Relaxed structures: CdAs2

In CdAs2, one Cd atom in 8 was replaced by Ga, Ag or In. All runs used one cell of 24 atoms, in which the atoms and the lattice relaxed.

Ga substituting for Cd in CdAs2 (I4122), 1 in 8, relaxed in r2SCAN (VASP):
{"group": "I222", "cell": {"a": 9.478, "b": 11.231, "c": 11.389}, "sites": [["As", "8k", 0.0614, 0.1568, 0.0941], ["As", "8k", 0.0637, 0.3416, 0.4064], ["As", "8k", 0.1818, 0.3489, 0.0919], ["As", "8k", 0.1903, 0.1522, 0.4038], ["Cd", "2c", 0, 0, 0.5], ["Cd", "4e", 0.2496, 0.5, 0.5], ["Cd", "8k", 0.1257, 0.249, 0.7479], ["Ga", "2d", 0, 0.5, 0]]}

Ga substituting for Cd in CdAs2 (I4122), 1 in 8, relaxed in PBEsol (Quantum ESPRESSO):
{"group": "I222", "cell": {"a": 9.417, "b": 11.074, "c": 11.218}, "sites": [["As", "8k", 0.0614, 0.1542, 0.0962], ["As", "8k", 0.064, 0.3431, 0.4044], ["As", "8k", 0.1816, 0.3506, 0.0944], ["As", "8k", 0.191, 0.1496, 0.4019], ["Cd", "2c", 0, 0, 0.5], ["Cd", "4e", 0.2492, 0.5, 0.5], ["Cd", "8k", 0.1258, 0.2488, 0.7477], ["Ga", "2d", 0, 0.5, 0]]}

Ag substituting for Cd in CdAs2 (I4122), 1 in 8, relaxed in r2SCAN (VASP):
{"group": "I222", "cell": {"a": 9.391, "b": 11.364, "c": 11.378}, "sites": [["Ag", "2b", 0, 0.5, 0.5], ["As", "8k", 0.0614, 0.0944, 0.3443], ["As", "8k", 0.0628, 0.406, 0.157], ["As", "8k", 0.1836, 0.409, 0.347], ["As", "8k", 0.1875, 0.0949, 0.1564], ["Cd", "2a", 0, 0, 0], ["Cd", "4f", 0.2498, 0.5, 0], ["Cd", "8k", 0.1279, 0.2477, 0.7531]]}

Ag substituting for Cd in CdAs2 (I4122), 1 in 8, relaxed in PBEsol (Quantum ESPRESSO):
{"group": "I222", "cell": {"a": 9.317, "b": 11.197, "c": 11.212}, "sites": [["Ag", "2b", 0, 0.5, 0.5], ["As", "8k", 0.0614, 0.0967, 0.3457], ["As", "8k", 0.0632, 0.404, 0.1547], ["As", "8k", 0.1822, 0.4065, 0.3498], ["As", "8k", 0.1885, 0.0968, 0.1539], ["Cd", "2a", 0, 0, 0], ["Cd", "4f", 0.2492, 0, 0.5], ["Cd", "8k", 0.1279, 0.2475, 0.7556]]}
